Monoclinic La5YSb6 from first principles

The starting structure is a calculated one from the Alexandria database (agm003675745).

How was it computed?
Structure relaxed by r2SCAN in the program VASP. Also run on that structure: TM (VASP). Relaxed separately: PBEsol (VASP) and the machine-learned potential PET-MAD-S 1.6.

Computing times, on virtual CPUs of a shared Intel Xeon server
Method | k-points | One run
r2SCAN (VASP) | 5×5×5 | 6.2 min on 16 CPUs
PBEsol (VASP) | 5×5×5 | 3.7 min on 16 CPUs
TM (VASP) | 5×5×5 | 16 min on 6 CPUs
HSE06 (VASP) | 6×6×6 | 2.7 h on 16 CPUs
PET-MAD-S 1.6 | n/a | under 1 s on 1 CPU
One run is the wall time to compute the 12-atom cell from scratch, at fixed geometry with those k-points, plus any analysis of its bands, orbitals and charges, which differs between methods. HSE06 (VASP) takes its exact exchange from every second k-point along each axis.

TM is Tao and Mo's meta-GGA, which comes from an expansion of the density matrix. The density of states is a broadened average over interpolated bands, and can be 20% or more from the value at the Fermi level itself.

Where are the atoms?
Monoclinic, C2/m (No. 12), with a = 7.966 Å, b = 13.798 Å, c = 7.967 Å, β = 109.5°
Y 2d (0, 1/2, 1/2)
Sb 4i (0.744, 0, 0.253), 8j (0.255, 0.1632, 0.255)
La 2a (0, 0, 0), 4g (0, 0.3315, 0), 4h (0, 0.1660, 1/2)

What is known of its stability?
At 0 K, PET-MAD-S 1.6 finds no imaginary vibration at the zone centre.

What does the calculation predict?
Formation energy (eV/atom): r2SCAN gives −1.510, PBEsol gives −1.237, PET-MAD-S 1.6 gives −1.489
Volume per atom (Å³): r2SCAN gives 34.40, PBEsol gives 32.74, PET-MAD-S 1.6 gives 34.24
Bulk modulus (GPa): PET-MAD-S 1.6 gives 49
Density of states within 0.4 eV of E_F (states/eV per atom): r2SCAN gives 0.12, PBEsol gives 0.21, TM gives 0.18

It has no band gap in r2SCAN, and the states at the Fermi level are mainly Sb p and La d. It has none in HSE06 either. OFR2 in the program VASP has no result, as it failed a test of convergence.